Computed properties of Li6LaYSb4 (P2/m)

This crystal was derived from Li6LaYBi4 (P2/m; itself made from Li3YBi2 by substitution) by replacing Bi by Sb.

Method
We optimised the atoms and lattice with plane-wave PBE in VASP, keeping the symmetry. We then ran SCAN (GPAW) on the result. For comparison we relaxed it with the machine-learned potential SevenNet-0+D3(BJ).

Computing times, on virtual CPUs of a shared server
Method | k-points | One run
PBE (VASP) | 3×5×3 | not given
SCAN (GPAW) | 3×5×3 | 13 min on 2 CPUs
SevenNet-0+D3(BJ) | n/a | under 1 s on 1 CPU
One run is the wall time to compute the 12-atom cell from scratch, at fixed geometry with those k-points, plus any analysis of its bands, orbitals and charges, which differs between methods.

Structure
data_Li6LaYSb4
_symmetry_space_group_name_H-M 'P2/m'
_symmetry_Int_Tables_number 10
_cell_length_a 7.315
_cell_length_b 4.6
_cell_length_c 7.944
_cell_angle_alpha 90
_cell_angle_beta 90.13
_cell_angle_gamma 90
loop_
_atom_site_label
_atom_site_fract_x
_atom_site_fract_y
_atom_site_fract_z
Li1 0.3595 0 0.3345
Li2 0.6505 0.5 0.1684
Li3 0.5 0 0
Li4 0.5 0.5 0.5
Y1 0 0.5 0.5
La1 0 0 0
Sb1 0.2482 0 0.661
Sb2 0.2585 0.5 0.1722

Properties
Band gap (eV): PBE gives 0.00, SCAN gives 0.18
Formation energy (eV/atom): PBE gives −0.860, SevenNet-0+D3(BJ) gives −0.898
Volume per atom (Å³): PBE gives 22.27, SevenNet-0+D3(BJ) gives 21.13
Bulk modulus (GPa): SevenNet-0+D3(BJ) gives 50

It has no band gap in PBE.

Stability
At 0 K, SevenNet-0+D3(BJ) finds no imaginary vibration in a supercell of 24 atoms.